Relaxed structures: Pd2AuSn2

In Pd2AuSn2, a fraction x of the Au atoms was replaced by Cu. Every composition used one cell of 10 atoms with 2 of these sites, and the atoms and the lattice relaxed.

Pd2AuSn2 (C2/m), relaxed in r2SCAN:
{"group": "C2/m", "cell": {"a": 7.888, "b": 4.552, "c": 5.507, "beta": 90.02}, "sites": [["Au", "2a", 0, 0, 0], ["Pd", "4i", 0.1669, 0.5, 0.1814], ["Sn", "4i", 0.1665, 0.5, 0.6765]]}

Pd2AuSn2 (C2/m), relaxed in PBEsol:
{"group": "C2/m", "cell": {"a": 7.829, "b": 4.519, "c": 5.478, "beta": 90.03}, "sites": [["Au", "2a", 0, 0, 0], ["Pd", "4i", 0.1668, 0.5, 0.1796], ["Sn", "4i", 0.1666, 0.5, 0.6768]]}

Pd2AuSn2 (C2/m), relaxed in HSE06:
{"group": "C2/m", "cell": {"a": 7.91, "b": 4.57, "c": 5.452, "beta": 90.1}, "sites": [["Au", "2a", 0, 0, 0], ["Pd", "4i", 0.1669, 0.5, 0.1797], ["Sn", "4i", 0.1666, 0.5, 0.6763]]}

Pd4CuAuSn4 (C2/m), relaxed in PBEsol:
{"group": "C2/m", "cell": {"a": 13.369, "b": 4.427, "c": 7.778, "beta": 125.29}, "sites": [["Au", "2d", 0, 0.5, 0.5], ["Cu", "2a", 0, 0, 0], ["Pd", "4i", 0.0831, 0.5, 0.2428], ["Pd", "4i", 0.0862, 0, 0.765], ["Sn", "4i", 0.1626, 0, 0.4968], ["Sn", "4i", 0.1654, 0.5, 0.0032]]}

Pd4CuAuSn4 (C2/m), relaxed in HSE06:
{"group": "C2/m", "cell": {"a": 13.369, "b": 4.491, "c": 7.855, "beta": 125.83}, "sites": [["Au", "2d", 0, 0.5, 0.5], ["Cu", "2a", 0, 0, 0], ["Pd", "4i", 0.0849, 0.5, 0.2447], ["Pd", "4i", 0.0864, 0, 0.7638], ["Sn", "4i", 0.1631, 0, 0.4971], ["Sn", "4i", 0.1651, 0.5, 0.0013]]}

Pd4CuAuSn4 (C2/m), relaxed in HSE12s:
{"group": "C2/m", "cell": {"a": 13.347, "b": 4.49, "c": 7.856, "beta": 125.92}, "sites": [["Au", "2d", 0, 0.5, 0.5], ["Cu", "2a", 0, 0, 0], ["Pd", "4i", 0.0856, 0.5, 0.2456], ["Pd", "4i", 0.0868, 0, 0.764], ["Sn", "4i", 0.1631, 0, 0.4975], ["Sn", "4i", 0.1649, 0.5, 0.0009]]}

Pd2CuSn2 (C2/m), relaxed in r2SCAN:
{"group": "C2/m", "cell": {"a": 7.633, "b": 4.416, "c": 5.465, "beta": 90.08}, "sites": [["Cu", "2a", 0, 0, 0], ["Pd", "4i", 0.1666, 0.5, 0.1641], ["Sn", "4i", 0.167, 0.5, 0.6693]]}

Pd2CuSn2 (C2/m), relaxed in PBEsol:
{"group": "C2/m", "cell": {"a": 7.578, "b": 4.388, "c": 5.451, "beta": 90.09}, "sites": [["Cu", "2a", 0, 0, 0], ["Pd", "4i", 0.1666, 0.5, 0.1617], ["Sn", "4i", 0.1671, 0.5, 0.6688]]}

Pd2CuSn2 (C2/m), relaxed in HSE06:
{"group": "C2/m", "cell": {"a": 7.693, "b": 4.443, "c": 5.409, "beta": 90.04}, "sites": [["Cu", "2a", 0, 0, 0], ["Pd", "4i", 0.1667, 0.5, 0.1646], ["Sn", "4i", 0.1667, 0.5, 0.6685]]}

Pd2CuSn2 (C2/m), relaxed in HSE12s:
{"group": "C2/m", "cell": {"a": 7.701, "b": 4.443, "c": 5.394, "beta": 90.04}, "sites": [["Cu", "2a", 0, 0, 0], ["Pd", "4i", 0.1668, 0.5, 0.1653], ["Sn", "4i", 0.1664, 0.5, 0.6684]]}
